Crystal record: Ru2CoNi (P3m1)

Ru2CoNi was derived from Ru2IrNi (P3m1; itself made from Ru by substitution) by replacing Ir by Co.

PBE: plane-wave DFT (VASP), gave the structure
PET-OMat-S: machine-learned potential, relaxed for itself
r2SCAN: meta-GGA DFT (VASP), at the PBE geometry

Computing times, on virtual CPUs of a shared server
Method | k-points | One run
PBE (VASP) | 16×16×5 | 4.5 min on 2 CPUs
r2SCAN (VASP) | 16×16×5 | 16 min on 2 CPUs
PET-OMat-S | n/a | under 1 s on 1 CPU
One run is the wall time to compute the 4-atom cell from scratch, at fixed geometry with those k-points, plus any analysis of its bands, orbitals and charges, which differs between methods.

The plasma energy is the unscreened one, from the bands' slopes on the Fermi surface, which was sampled on a fine grid of its own, and not on the k-mesh. It is not the plasmon's energy, which is shifted by transitions between bands. Among metals that have been measured, Drude fits to optical data mostly come within 10% of such values for simple and noble metals. They are up to about 40% lower for transition metals and their compounds, and lower still for strongly correlated ones. The mean over directions is a root mean square. Bulk Ru2CoNi was computed with parallel spins. At its relaxed geometry under PBE, the lower of two antiparallel starts ends within 15 meV per magnetic atom, so the true order is left open.

The crystal is trigonal, P3m1 (No. 156), with a = 2.660 Å, c = 8.196 Å. Its sites are Ni 1b (1/3, 2/3, 0.383); Ru 1a (0, 0, 0.127), 1b (1/3, 2/3, 0.870); Co 1a (0, 0, 0.620).

At 0 K, PET-OMat-S finds no imaginary vibration in a supercell of 64 atoms. In PBE it is unstable against its elements.

Method | Formation energy (eV/atom) | Spin moment per atom (μB) | Volume per atom (Å³) | Drude plasma energy (mean over directions), in eV
PBE | 0.109 | 0.51 | 12.56 | 5.72
PET-OMat-S | 0.117 | n/a | 12.53 | n/a
r2SCAN | n/a | 0.64 | n/a | n/a

It has no band gap in PBE, and the states at the Fermi level are mainly Ru d, Ni d and Co d.